Relaxed structures: HfZrNi2Al2

One point defect at a time was put into HfZrNi2Al2: Ni vacancy (site 3 of 3); Zr vacancy. The perfect cell has 36 atoms. Its lattice was held, and the atoms relaxed.

A neutral Ni vacancy (site 3 of 3) in HfZrNi2Al2 (P-62m), 36-atom cell, relaxed in PBEsol (VASP):
{"group": "P-62m", "cell": {"a": 6.823, "c": 13.751}, "sites": [["Al", "6i", 0, 0.2418, 0.1162], ["Al", "6i", 0, 0.2478, 0.3735], ["Hf", "3f", 0, 0.5765, 0], ["Hf", "3g", 0, 0.5909, 0.5], ["Ni", "1b", 0, 0, 0.5], ["Ni", "2e", 0, 0, 0.243], ["Ni", "4h", "1/3", "2/3", 0.1231], ["Ni", "4h", "1/3", "2/3", 0.3761], ["Zr", "6i", 0, 0.5928, 0.2471]]}

A neutral Zr vacancy in HfZrNi2Al2 (P-62m), 36-atom cell, relaxed in PBEsol (VASP):
{"group": "Amm2", "cell": {"a": 13.751, "b": 11.818, "c": 6.823}, "sites": [["Al", "4c", 0.1147, 0, 0.2783], ["Al", "4c", 0.3717, 0, 0.2459], ["Al", "8f", 0.1184, 0.1211, 0.8621], ["Al", "8f", 0.3714, 0.1239, 0.8774], ["Hf", "4c", 0.2489, 0, 0.5904], ["Hf", "8f", 0.2455, 0.204, 0.206], ["Ni", "2a", 0, 0, 0.0196], ["Ni", "2b", 0.5, 0, 0.9987], ["Ni", "4c", 0.2412, 0, 0.0026], ["Ni", "8f", 0.1294, 0.1706, 0.4962], ["Ni", "8f", 0.3701, 0.1669, 0.4999], ["Zr", "2b", 0.5, 0, 0.5878], ["Zr", "4d", 0, 0.2069, 0.1964], ["Zr", "4e", 0.5, 0.2058, 0.2054]]}
